Relaxed structures: TiPt3

In TiPt3, one Ti atom in 8 was replaced by Zn or Ir. All runs used one cell of 32 atoms, in which the atoms and the lattice relaxed.

TiPt3 (Pm-3m), relaxed in HSE12:
{"group": "Pm-3m", "cell": {"a": 3.904}, "sites": [["Pt", "3c", 0, 0.5, 0.5], ["Ti", "1a", 0, 0, 0]]}

Zn substituting for Ti in TiPt3 (Pm-3m), 1 in 8, relaxed in r2SCAN:
{"group": "Pm-3m", "cell": {"a": 7.833}, "sites": [["Pt", "12i", 0, 0.2522, 0.2522], ["Pt", "12j", 0.2504, 0.2504, 0.5], ["Ti", "1b", 0.5, 0.5, 0.5], ["Ti", "3c", 0, 0.5, 0.5], ["Ti", "3d", 0, 0, 0.5], ["Zn", "1a", 0, 0, 0]]}

Zn substituting for Ti in TiPt3 (Pm-3m), 1 in 8, relaxed in PBEsol:
{"group": "Pm-3m", "cell": {"a": 7.791}, "sites": [["Pt", "12i", 0, 0.2521, 0.2521], ["Pt", "12j", 0.2503, 0.2503, 0.5], ["Ti", "1b", 0.5, 0.5, 0.5], ["Ti", "3c", 0, 0.5, 0.5], ["Ti", "3d", 0, 0, 0.5], ["Zn", "1a", 0, 0, 0]]}

Zn substituting for Ti in TiPt3 (Pm-3m), 1 in 8, relaxed in r2SCAN+SOC:
{"group": "Pm-3m", "cell": {"a": 7.827}, "sites": [["Pt", "12i", 0, 0.2521, 0.2521], ["Pt", "12j", 0.2503, 0.2503, 0.5], ["Ti", "1b", 0.5, 0.5, 0.5], ["Ti", "3c", 0, 0.5, 0.5], ["Ti", "3d", 0, 0, 0.5], ["Zn", "1a", 0, 0, 0]]}

Zn substituting for Ti in TiPt3 (Pm-3m), 1 in 8, relaxed in HSE06:
{"group": "Pm-3m", "cell": {"a": 7.811}, "sites": [["Pt", "12i", 0, 0.2526, 0.2526], ["Pt", "12j", 0.2505, 0.2505, 0.5], ["Ti", "1b", 0.5, 0.5, 0.5], ["Ti", "3c", 0, 0.5, 0.5], ["Ti", "3d", 0, 0, 0.5], ["Zn", "1a", 0, 0, 0]]}

Zn substituting for Ti in TiPt3 (Pm-3m), 1 in 8, relaxed in HSE12:
{"group": "Pm-3m", "cell": {"a": 7.801}, "sites": [["Pt", "12i", 0, 0.2527, 0.2527], ["Pt", "12j", 0.2505, 0.2505, 0.5], ["Ti", "1b", 0.5, 0.5, 0.5], ["Ti", "3c", 0, 0.5, 0.5], ["Ti", "3d", 0, 0, 0.5], ["Zn", "1a", 0, 0, 0]]}

Ir substituting for Ti in TiPt3 (Pm-3m), 1 in 8, relaxed in r2SCAN:
{"group": "Pm-3m", "cell": {"a": 7.842}, "sites": [["Ir", "1a", 0, 0, 0], ["Pt", "12i", 0, 0.2519, 0.2519], ["Pt", "12j", 0.2503, 0.2503, 0.5], ["Ti", "1b", 0.5, 0.5, 0.5], ["Ti", "3c", 0, 0.5, 0.5], ["Ti", "3d", 0, 0, 0.5]]}

Ir substituting for Ti in TiPt3 (Pm-3m), 1 in 8, relaxed in PBEsol:
{"group": "Pm-3m", "cell": {"a": 7.8}, "sites": [["Ir", "1a", 0, 0, 0], ["Pt", "12i", 0, 0.2517, 0.2517], ["Pt", "12j", 0.2502, 0.2502, 0.5], ["Ti", "1b", 0.5, 0.5, 0.5], ["Ti", "3c", 0, 0.5, 0.5], ["Ti", "3d", 0, 0, 0.5]]}

Ir substituting for Ti in TiPt3 (Pm-3m), 1 in 8, relaxed in r2SCAN+SOC:
{"group": "Pm-3m", "cell": {"a": 7.839}, "sites": [["Ir", "1a", 0, 0, 0], ["Pt", "12i", 0, 0.252, 0.252], ["Pt", "12j", 0.2504, 0.2504, 0.5], ["Ti", "1b", 0.5, 0.5, 0.5], ["Ti", "3c", 0, 0.5, 0.5], ["Ti", "3d", 0, 0, 0.5]]}

Ir substituting for Ti in TiPt3 (Pm-3m), 1 in 8, relaxed in HSE06:
{"group": "Pm-3m", "cell": {"a": 7.818}, "sites": [["Ir", "1a", 0, 0, 0], ["Pt", "12i", 0, 0.252, 0.252], ["Pt", "12j", 0.2503, 0.2503, 0.5], ["Ti", "1b", 0.5, 0.5, 0.5], ["Ti", "3c", 0, 0.5, 0.5], ["Ti", "3d", 0, 0, 0.5]]}

Ir substituting for Ti in TiPt3 (Pm-3m), 1 in 8, relaxed in HSE12:
{"group": "Pm-3m", "cell": {"a": 7.808}, "sites": [["Ir", "1a", 0, 0, 0], ["Pt", "12i", 0, 0.2521, 0.2521], ["Pt", "12j", 0.2503, 0.2503, 0.5], ["Ti", "1b", 0.5, 0.5, 0.5], ["Ti", "3c", 0, 0.5, 0.5], ["Ti", "3d", 0, 0, 0.5]]}
